Relaxed structures: MgZnO2

In MgZnO2, every Zn atom was replaced by Ca, Co, Cu or Sn. Each began in the structure of MgZnO2, and the atoms and the lattice relaxed within its symmetry.

MgCaO2 (Pmn21), relaxed in PBEsol:
{"group": "Pmn2_1", "cell": {"a": 3.64, "b": 6.515, "c": 4.563}, "sites": [["Ca", "2a", 0, 0.0984, 0.249], ["Mg", "2a", 0, 0.4224, 0.7437], ["O", "2a", 0, 0.11, 0.7497], ["O", "2a", 0, 0.4428, 0.2575]]}

MgCuO2 (Amm2), relaxed in PBEsol:
{"group": "Amm2", "cell": {"a": 4.045, "b": 3.697, "c": 5.734}, "sites": [["Cu", "2a", 0, 0, 0.6954], ["Mg", "2b", 0.5, 0, 0.3295], ["O", "2a", 0, 0, 0.291], ["O", "2b", 0.5, 0, 0.6841]]}

MgSnO2 (Pmn21), unstable to distortion according to a learned potential, relaxed in PBEsol:
{"group": "Pmn2_1", "cell": {"a": 3.339, "b": 6.442, "c": 5.43}, "sites": [["Mg", "2a", 0, 0.4026, 0.7356], ["O", "2a", 0, 0.0945, 0.6311], ["O", "2a", 0, 0.5086, 0.3966], ["Sn", "2a", 0, 0.1432, 0.2368]]}

MgSnO2 (Pmn21), held on the lattice of MgZnO2, relaxed in PBEsol:
{"group": "Pmn2_1", "cell": {"a": 3.265, "b": 5.468, "c": 5.532}, "sites": [["Mg", "2a", 0, 0.413, 0.7387], ["O", "2a", 0, 0.0879, 0.6135], ["O", "2a", 0, 0.5726, 0.4253], ["Sn", "2a", 0, 0.1443, 0.2226]]}
